Relaxed structures: Mo2N

Films of Mo2N with (11-20) faces were cut to different thicknesses. Each has the bulk's composition, and bare surfaces. The in-plane lattice was held at the bulk's, and all atoms relaxed.

The (11-20) surface of Mo2N (R-3m), 4.3 Å film, relaxed in PBEsol (VASP):
9
Lattice="5.2014 -0.0001 0 -1.5894 4.7198 0 0 0 15.8754" pbc="T T F"
N -0.795 2.36 6.282
Mo 0.885 1.448 6.628
Mo 2.727 3.272 6.628
N 0 0 7.938
Mo 3.492 1.133 7.938
Mo 0.12 3.586 7.938
Mo 0.885 1.448 9.247
Mo 2.727 3.272 9.247
N -0.795 2.36 9.593

The (11-20) surface of Mo2N (R-3m), 5.8 Å film, relaxed in PBEsol (VASP):
12
Lattice="5.2014 -0.0001 0 -1.5894 4.7198 0 0 0 17.313" pbc="T T F"
N -0.795 2.36 6.428
Mo 0.852 1.363 6.671
Mo 2.76 3.357 6.671
N 0 0 7.921
Mo 3.423 1.068 7.882
Mo 0.189 3.651 7.882
Mo 0.983 1.292 9.431
N -0.795 2.36 9.392
Mo 2.629 3.428 9.431
Mo 3.554 0.997 10.642
Mo 0.058 3.723 10.642
N 0 0 10.885

The (11-20) surface of Mo2N (R-3m), 7.2 Å film, relaxed in PBEsol (VASP):
15
Lattice="5.2014 -0.0001 0 -1.5894 4.7198 0 0 0 18.7507" pbc="T T F"
N -0.795 2.36 6.278
Mo 0.805 1.314 6.621
Mo 2.807 3.405 6.621
N 0 0 7.95
Mo 3.439 1.173 7.891
Mo 0.173 3.546 7.891
Mo 1.03 1.242 9.375
N -0.795 2.36 9.375
Mo 2.582 3.478 9.375
N 0 0 10.801
Mo 3.439 1.173 10.86
Mo 0.173 3.546 10.86
Mo 0.805 1.314 12.13
Mo 2.807 3.405 12.13
N -0.795 2.36 12.473
